Relaxed structures: Zr2PtCu

The outermost plane of Cu on both faces of a (110) film of Zr2PtCu was replaced by Li, Ag or Au. The film has 16 atoms in its cell. They relaxed, at the in-plane lattice that an earlier step gave it.

A (110) film of Zr2PtCu, about 9 Å thick, relaxed in PBEsol (VASP):
16
Lattice="6.3793 0 0 0 4.6818 0 0 0 20.0254" pbc="T T F"
Zr 1.585 0 6.396
Zr 4.795 0 6.396
Pt 0 2.341 6.649
Cu 3.19 2.341 6.795
Pt 0 0 8.563
Cu 3.19 0 8.558
Zr 1.59 2.341 8.963
Zr 4.79 2.341 8.963
Zr 1.59 0 11.062
Zr 4.79 0 11.062
Pt 0 2.341 11.462
Cu 3.19 2.341 11.467
Cu 3.19 0 13.231
Pt 0 0 13.376
Zr 1.585 2.341 13.629
Zr 4.795 2.341 13.629

A (110) film of Zr2PtCu, about 9 Å thick, with Li for the outermost Cu, relaxed in PBEsol (VASP):
16
Lattice="6.3793 0 0 0 4.6818 0 0 0 20.2332" pbc="T T F"
Li 3.19 2.341 5.582
Pt 0 2.341 6.52
Zr 1.539 0 6.798
Zr 4.84 0 6.798
Zr 1.623 2.341 8.831
Zr 4.756 2.341 8.831
Pt 0 0 9.124
Cu 3.19 0 9.141
Pt 0 2.341 11.109
Cu 3.19 2.341 11.092
Zr 1.623 0 11.402
Zr 4.756 0 11.402
Zr 1.539 2.341 13.435
Zr 4.84 2.341 13.435
Pt 0 0 13.713
Li 3.19 0 14.651

A (110) film of Zr2PtCu, about 9 Å thick, with Ag for the outermost Cu, relaxed in PBEsol (VASP):
16
Lattice="6.3793 0 0 0 4.6818 0 0 0 20.2332" pbc="T T F"
Zr 1.544 0 6.42
Zr 4.836 0 6.42
Pt 0 2.341 6.737
Ag 3.19 2.341 6.741
Pt 0 0 8.627
Cu 3.19 0 8.594
Zr 1.57 2.341 9.094
Zr 4.81 2.341 9.094
Zr 1.57 0 11.139
Zr 4.81 0 11.139
Pt 0 2.341 11.607
Cu 3.19 2.341 11.64
Pt 0 0 13.496
Ag 3.19 0 13.493
Zr 1.544 2.341 13.813
Zr 4.836 2.341 13.813

A (110) film of Zr2PtCu, about 9 Å thick, with Au for the outermost Cu, relaxed in PBEsol (VASP):
16
Lattice="6.3793 0 0 0 4.6818 0 0 0 20.2332" pbc="T T F"
Zr 1.566 0 6.404
Zr 4.813 0 6.404
Pt 0 2.341 6.732
Au 3.19 2.341 6.794
Pt 0 0 8.599
Cu 3.19 0 8.639
Zr 1.561 2.341 9.086
Zr 4.818 2.341 9.086
Zr 1.561 0 11.147
Zr 4.818 0 11.147
Pt 0 2.341 11.634
Cu 3.19 2.341 11.594
Au 3.19 0 13.439
Pt 0 0 13.501
Zr 1.566 2.341 13.83
Zr 4.813 2.341 13.83
